Relaxed structures: Sc3BPb

In Sc3BPb, every B atom was replaced by C, Al or Ga. Each began in the structure of Sc3BPb, and the atoms and the lattice relaxed within its symmetry.

Sc3CPb (Pm-3m), relaxed in PBEsol (VASP):
{"group": "Pm-3m", "cell": {"a": 4.51}, "sites": [["C", "1b", 0.5, 0.5, 0.5], ["Pb", "1a", 0, 0, 0], ["Sc", "3c", 0, 0.5, 0.5]]}

Sc3CPb (Pm-3m), relaxed in LDA (Quantum ESPRESSO):
{"group": "Pm-3m", "cell": {"a": 4.46}, "sites": [["C", "1b", 0.5, 0.5, 0.5], ["Pb", "1a", 0, 0, 0], ["Sc", "3c", 0, 0.5, 0.5]]}

Sc3AlPb (Pm-3m), unstable to distortion according to a learned potential, relaxed in LDA (Quantum ESPRESSO):
{"group": "Pm-3m", "cell": {"a": 4.986}, "sites": [["Al", "1b", 0.5, 0.5, 0.5], ["Pb", "1a", 0, 0, 0], ["Sc", "3c", 0, 0.5, 0.5]]}

Sc3GaPb (Pm-3m), unstable to distortion according to a learned potential, relaxed in LDA (Quantum ESPRESSO):
{"group": "Pm-3m", "cell": {"a": 4.933}, "sites": [["Ga", "1b", 0.5, 0.5, 0.5], ["Pb", "1a", 0, 0, 0], ["Sc", "3c", 0, 0.5, 0.5]]}

Sc3CPb (Pm-3m), held on the lattice of Sc3BPb, relaxed in PBEsol (VASP):
{"group": "Pm-3m", "cell": {"a": 4.63}, "sites": [["C", "1b", 0.5, 0.5, 0.5], ["Pb", "1a", 0, 0, 0], ["Sc", "3c", 0, 0.5, 0.5]]}

Sc3CPb (Pm-3m), held on the lattice of Sc3BPb, relaxed in LDA (Quantum ESPRESSO):
{"group": "Pm-3m", "cell": {"a": 4.576}, "sites": [["C", "1b", 0.5, 0.5, 0.5], ["Pb", "1a", 0, 0, 0], ["Sc", "3c", 0, 0.5, 0.5]]}
